Relaxed structures: K2LiAlH6

In K2LiAlH6, one K atom in 8 was replaced by Na, Sr or Ba. All runs used one cell of 40 atoms, in which the atoms and the lattice relaxed.

K2LiAlH6 (Fm-3m), relaxed in PBEsol (GPAW):
{"group": "Fm-3m", "cell": {"a": 7.696}, "sites": [["Al", "4b", 0, 0, 0.5], ["H", "24e", 0, 0, 0.2684], ["K", "8c", 0.25, 0.25, 0.25], ["Li", "4a", 0, 0, 0]]}

K2LiAlH6 (Fm-3m), relaxed in vdW-DF3-opt2 (Quantum ESPRESSO):
{"group": "Fm-3m", "cell": {"a": 7.74}, "sites": [["Al", "4b", 0, 0, 0.5], ["H", "24e", 0, 0, 0.269], ["K", "8c", 0.25, 0.25, 0.25], ["Li", "4a", 0, 0, 0]]}

K2LiAlH6 (Fm-3m), relaxed in LAK (VASP):
{"group": "Fm-3m", "cell": {"a": 7.792}, "sites": [["Al", "4b", 0, 0, 0.5], ["H", "24e", 0, 0, 0.2721], ["K", "8c", 0.25, 0.25, 0.25], ["Li", "4a", 0, 0, 0]]}

K2LiAlH6 (Fm-3m), relaxed in r2SCAN0 (VASP):
{"group": "Fm-3m", "cell": {"a": 7.749}, "sites": [["Al", "4b", 0, 0, 0.5], ["H", "24e", 0, 0, 0.2718], ["K", "8c", 0.25, 0.25, 0.25], ["Li", "4a", 0, 0, 0]]}

Na substituting for K in K2LiAlH6 (Fm-3m), 1 in 8, relaxed in r2SCAN (VASP):
{"group": "P-43m", "cell": {"a": 7.714}, "sites": [["Al", "4e", 0.2467, 0.2467, 0.2467], ["H", "12i", 0.0179, 0.2454, 0.2454], ["H", "12i", 0.247, 0.247, 0.4764], ["K", "1b", 0.5, 0.5, 0.5], ["K", "3c", 0, 0.5, 0.5], ["K", "3d", 0, 0, 0.5], ["Li", "4e", 0.2441, 0.2441, 0.7559], ["Na", "1a", 0, 0, 0]]}

Na substituting for K in K2LiAlH6 (Fm-3m), 1 in 8, relaxed in PBEsol (GPAW):
{"group": "P-43m", "cell": {"a": 7.651}, "sites": [["Al", "4e", 0.247, 0.247, 0.247], ["H", "12i", 0.0151, 0.2464, 0.2464], ["H", "12i", 0.2475, 0.2475, 0.4802], ["K", "1b", 0.5, 0.5, 0.5], ["K", "3c", 0, 0.5, 0.5], ["K", "3d", 0, 0, 0.5], ["Li", "4e", 0.2469, 0.2469, 0.7531], ["Na", "1a", 0, 0, 0]]}

Na substituting for K in K2LiAlH6 (Fm-3m), 1 in 8, relaxed in vdW-DF3-opt2 (Quantum ESPRESSO):
{"group": "P-43m", "cell": {"a": 7.695}, "sites": [["Al", "4e", 0.2471, 0.2471, 0.2471], ["H", "12i", 0.0158, 0.246, 0.246], ["H", "12i", 0.2473, 0.2473, 0.4796], ["K", "1b", 0.5, 0.5, 0.5], ["K", "3c", 0, 0.5, 0.5], ["K", "3d", 0, 0, 0.5], ["Li", "4e", 0.2449, 0.2449, 0.7551], ["Na", "1a", 0, 0, 0]]}

Na substituting for K in K2LiAlH6 (Fm-3m), 1 in 8, relaxed in LAK (VASP):
{"group": "P-43m", "cell": {"a": 7.735}, "sites": [["Al", "4e", 0.246, 0.246, 0.246], ["H", "12i", 0.0175, 0.2451, 0.2451], ["H", "12i", 0.2466, 0.2466, 0.4755], ["K", "1b", 0.5, 0.5, 0.5], ["K", "3c", 0, 0.5, 0.5], ["K", "3d", 0, 0, 0.5], ["Li", "4e", 0.244, 0.244, 0.756], ["Na", "1a", 0, 0, 0]]}

Na substituting for K in K2LiAlH6 (Fm-3m), 1 in 8, relaxed in r2SCAN0 (VASP):
{"group": "P-43m", "cell": {"a": 7.691}, "sites": [["Al", "4e", 0.2466, 0.2466, 0.2466], ["H", "12i", 0.0179, 0.2458, 0.2458], ["H", "12i", 0.2473, 0.2473, 0.4763], ["K", "1b", 0.5, 0.5, 0.5], ["K", "3c", 0, 0.5, 0.5], ["K", "3d", 0, 0, 0.5], ["Li", "4e", 0.2457, 0.2457, 0.7543], ["Na", "1a", 0, 0, 0]]}

Sr substituting for K in K2LiAlH6 (Fm-3m), 1 in 8, relaxed in r2SCAN (VASP):
{"group": "P-43m", "cell": {"a": 7.81}, "sites": [["Al", "4e", 0.2479, 0.2479, 0.2479], ["H", "12i", 0.0169, 0.2396, 0.2396], ["H", "12i", 0.2466, 0.2466, 0.4752], ["K", "1b", 0.5, 0.5, 0.5], ["K", "3c", 0, 0.5, 0.5], ["K", "3d", 0, 0, 0.5], ["Li", "4e", 0.2508, 0.2508, 0.7492], ["Sr", "1a", 0, 0, 0]]}

Sr substituting for K in K2LiAlH6 (Fm-3m), 1 in 8, relaxed in PBEsol (GPAW):
{"group": "P-43m", "cell": {"a": 7.738}, "sites": [["Al", "4e", 0.2481, 0.2481, 0.2481], ["H", "12i", 0.0138, 0.2392, 0.2392], ["H", "12i", 0.2468, 0.2468, 0.479], ["K", "1b", 0.5, 0.5, 0.5], ["K", "3c", 0, 0.5, 0.5], ["K", "3d", 0, 0, 0.5], ["Li", "4e", 0.2512, 0.2512, 0.7488], ["Sr", "1a", 0, 0, 0]]}

Sr substituting for K in K2LiAlH6 (Fm-3m), 1 in 8, relaxed in vdW-DF3-opt2 (Quantum ESPRESSO):
{"group": "P-43m", "cell": {"a": 7.782}, "sites": [["Al", "4e", 0.2482, 0.2482, 0.2482], ["H", "12i", 0.0143, 0.2395, 0.2395], ["H", "12i", 0.2466, 0.2466, 0.4784], ["K", "1b", 0.5, 0.5, 0.5], ["K", "3c", 0, 0.5, 0.5], ["K", "3d", 0, 0, 0.5], ["Li", "4e", 0.2506, 0.2506, 0.7494], ["Sr", "1a", 0, 0, 0]]}

Sr substituting for K in K2LiAlH6 (Fm-3m), 1 in 8, relaxed in LAK (VASP):
{"group": "P-43m", "cell": {"a": 7.839}, "sites": [["Al", "4e", 0.2478, 0.2478, 0.2478], ["H", "12i", 0.0171, 0.2399, 0.2399], ["H", "12i", 0.2464, 0.2464, 0.4747], ["K", "1b", 0.5, 0.5, 0.5], ["K", "3c", 0, 0.5, 0.5], ["K", "3d", 0, 0, 0.5], ["Li", "4e", 0.251, 0.251, 0.749], ["Sr", "1a", 0, 0, 0]]}

Ba substituting for K in K2LiAlH6 (Fm-3m), 1 in 8, relaxed in r2SCAN (VASP) (doubtful):
{"group": "P-43m", "cell": {"a": 7.853}, "sites": [["Al", "4e", 0.2518, 0.2518, 0.2518], ["Ba", "1a", 0, 0, 0], ["H", "12i", 0.0205, 0.245, 0.245], ["H", "12i", 0.2492, 0.2492, 0.4776], ["K", "1b", 0.5, 0.5, 0.5], ["K", "3c", 0, 0.5, 0.5], ["K", "3d", 0, 0, 0.5], ["Li", "4e", 0.2522, 0.2522, 0.7478]]}

Ba substituting for K in K2LiAlH6 (Fm-3m), 1 in 8, relaxed in PBEsol (GPAW):
{"group": "P-43m", "cell": {"a": 7.794}, "sites": [["Al", "4e", 0.2515, 0.2515, 0.2515], ["Ba", "1a", 0, 0, 0], ["H", "12i", 0.0177, 0.2451, 0.2451], ["H", "12i", 0.2494, 0.2494, 0.4804], ["K", "1b", 0.5, 0.5, 0.5], ["K", "3c", 0, 0.5, 0.5], ["K", "3d", 0, 0, 0.5], ["Li", "4e", 0.2553, 0.2553, 0.7447]]}

Ba substituting for K in K2LiAlH6 (Fm-3m), 1 in 8, relaxed in vdW-DF3-opt2 (Quantum ESPRESSO):
{"group": "P-43m", "cell": {"a": 7.84}, "sites": [["Al", "4e", 0.252, 0.252, 0.252], ["Ba", "1a", 0, 0, 0], ["H", "12i", 0.0186, 0.2459, 0.2459], ["H", "12i", 0.2498, 0.2498, 0.4805], ["K", "1b", 0.5, 0.5, 0.5], ["K", "3c", 0, 0.5, 0.5], ["K", "3d", 0, 0, 0.5], ["Li", "4e", 0.2565, 0.2565, 0.7435]]}

Ba substituting for K in K2LiAlH6 (Fm-3m), 1 in 8, relaxed in LAK (VASP):
{"group": "P-43m", "cell": {"a": 7.895}, "sites": [["Al", "4e", 0.252, 0.252, 0.252], ["Ba", "1a", 0, 0, 0], ["H", "12i", 0.0222, 0.2466, 0.2466], ["H", "12i", 0.2503, 0.2503, 0.4774], ["K", "1b", 0.5, 0.5, 0.5], ["K", "3c", 0, 0.5, 0.5], ["K", "3d", 0, 0, 0.5], ["Li", "4e", 0.2586, 0.2586, 0.7414]]}
